Relaxed structures: YCrGe3

In YCrGe3, the spins of the Cr atoms were started parallel, alternating in sign from one plane of Cr to the next, or absent. The atoms, the lattice and the sizes of the moments relaxed in each state.

YCrGe3 (P63/mmc), spins ferromagnetic, relaxed in PBEsol (Quantum ESPRESSO):
{"group": "P6_3/mmc", "cell": {"a": 6.005, "c": 5.582}, "sites": [["Cr", "2a", 0, 0, 0], ["Ge", "6h", 0.1925, 0.3851, 0.25], ["Y", "2d", "1/3", "2/3", 0.75]]}

YCrGe3 (P63/mmc), spins alternating (0001) planes, relaxed in PBEsol (Quantum ESPRESSO):
{"group": "P6_3/mmc", "cell": {"a": 6.014, "c": 5.557}, "sites": [["Cr", "2a", 0, 0, 0], ["Ge", "6h", 0.1928, 0.3855, 0.25], ["Y", "2d", "1/3", "2/3", 0.75]]}

YCrGe3 (P63/mmc), no spin, relaxed in PBEsol (Quantum ESPRESSO):
{"group": "P6_3/mmc", "cell": {"a": 6.04, "c": 5.438}, "sites": [["Cr", "2a", 0, 0, 0], ["Ge", "6h", 0.1931, 0.3862, 0.25], ["Y", "2d", "1/3", "2/3", 0.75]]}
